Crystal record: MgMnO2 (P3m1)

This crystal was modelled from MgZnO2 (P3m1; itself made from ZnO by substitution) by replacing Zn by Mn.

Method
We optimised the atoms and lattice with plane-wave PBEsol in VASP, keeping the symmetry. We then ran the hybrid HSE06 (VASP) on the result. For comparison we relaxed it with the machine-learned potential SevenNet-0.

Computing times, on virtual CPUs of a shared server
Method | k-points | One run
PBEsol (VASP) | 11×11×2 | 5.2 min on 6 CPUs
HSE06 (VASP) | 6×6×1 | 11 min on 12 CPUs
SevenNet-0 | n/a | under 1 s on 1 CPU
One run is the wall time to compute the 12-atom cell from scratch, at fixed geometry with those k-points, plus any analysis of its bands, orbitals and charges, which differs between methods.

The HSE06 k-mesh misses a band edge, which was reached by a step of 0.16 eV along the PBEsol bands. The formation energy's elemental references include antiferromagnetic fcc Mn. The spins were started parallel, and another order may lie lower. A review of the runs doubts the band gap from HSE06 (VASP), as the step to a band edge, which was taken from another method's bands, may not hold here.

Structure
data_MgMnO2
_symmetry_space_group_name_H-M 'P3m1'
_symmetry_Int_Tables_number 156
_cell_length_a 3.279
_cell_length_b 3.279
_cell_length_c 16.218
_cell_angle_alpha 90
_cell_angle_beta 90
_cell_angle_gamma 120
loop_
_atom_site_label
_atom_site_fract_x
_atom_site_fract_y
_atom_site_fract_z
O1 0.3333 0.6667 0.9497
O2 0.6667 0.3333 0.7882
O3 0 0 0.6263
O4 0.3333 0.6667 0.4664
O5 0.6667 0.3333 0.2942
O6 0 0 0.1214
Mg1 0.3333 0.6667 0.8276
Mg2 0.6667 0.3333 0.6661
Mg3 0 0 0.5044
Mn1 0 0 0.9954
Mn2 0.3333 0.6667 0.3419
Mn3 0.6667 0.3333 0.1683

Stability
At 0 K, SevenNet-0 finds no imaginary vibration in a supercell of 48 atoms.

Properties
Property | Method and value
Band gap (eV) | PBEsol gives 0.00, HSE06 gives 0.64
Formation energy (eV/atom) | PBEsol gives −1.919
Spin moment per atom (μB) | PBEsol gives 1.25, HSE06 gives 1.25
Volume per atom (Å³) | PBEsol gives 12.58, SevenNet-0 gives 13.21
Bulk modulus (GPa) | SevenNet-0 gives 92

It has no band gap in PBEsol.